Relaxed structures: Ti2WMoSi4

Biaxial strain was applied to Ti2WMoSi4 in the (001) plane. Positive strain is tensile. Indices refer to the conventional cell of the ordered crystal (Pm). The atoms and the rest of the lattice relaxed, so that the only stress is the imposed one.

Ti2WMoSi4 (Pm), +1% biaxial strain in the (001) plane, relaxed in PBE (GPAW):
{"group": "Pm", "cell": {"a": 4.91, "b": 4.079, "c": 5.903, "beta": 91.5}, "sites": [["Mo", "1b", 0.353, 0.5, 0.6793], ["Si", "1a", 0.1594, 0, 0.4671], ["Si", "1a", 0.356, 0, 0.94], ["Si", "1b", 0.6422, 0.5, 0.058], ["Si", "1b", 0.8422, 0.5, 0.5348], ["Ti", "1a", 0.8557, 0, 0.8294], ["Ti", "1b", 0.1432, 0.5, 0.1719], ["W", "1a", 0.6484, 0, 0.3196]]}

Ti2WMoSi4 (Pm), +2% biaxial strain in the (001) plane, relaxed in PBE (GPAW):
{"group": "Pm", "cell": {"a": 4.959, "b": 4.119, "c": 5.852, "beta": 91.59}, "sites": [["Mo", "1b", 0.3512, 0.5, 0.6787], ["Si", "1a", 0.1605, 0, 0.4669], ["Si", "1a", 0.356, 0, 0.9385], ["Si", "1b", 0.6421, 0.5, 0.0596], ["Si", "1b", 0.8411, 0.5, 0.5348], ["Ti", "1a", 0.8549, 0, 0.8307], ["Ti", "1b", 0.1441, 0.5, 0.1705], ["W", "1a", 0.6501, 0, 0.3203]]}

Ti2WMoSi4 (Pm), +3% biaxial strain in the (001) plane, relaxed in PBE (GPAW):
{"group": "Pm", "cell": {"a": 5.008, "b": 4.16, "c": 5.804, "beta": 91.68}, "sites": [["Mo", "1b", 0.3493, 0.5, 0.6782], ["Si", "1a", 0.1619, 0, 0.4666], ["Si", "1a", 0.3559, 0, 0.9372], ["Si", "1b", 0.6423, 0.5, 0.061], ["Si", "1b", 0.8397, 0.5, 0.5349], ["Ti", "1a", 0.8539, 0, 0.8317], ["Ti", "1b", 0.1451, 0.5, 0.1694], ["W", "1a", 0.6519, 0, 0.321]]}

Ti2WMoSi4 (Pm), +3% biaxial strain in the (001) plane, other dimensions held, relaxed in PBE (GPAW):
{"group": "Pm", "cell": {"a": 5.008, "b": 4.16, "c": 5.957, "beta": 91.44}, "sites": [["Mo", "1b", 0.3509, 0.5, 0.6802], ["Si", "1a", 0.1616, 0, 0.4678], ["Si", "1a", 0.3567, 0, 0.9385], ["Si", "1b", 0.6416, 0.5, 0.0603], ["Si", "1b", 0.8397, 0.5, 0.5332], ["Ti", "1a", 0.8551, 0, 0.8298], ["Ti", "1b", 0.1439, 0.5, 0.1714], ["W", "1a", 0.6504, 0, 0.3189]]}
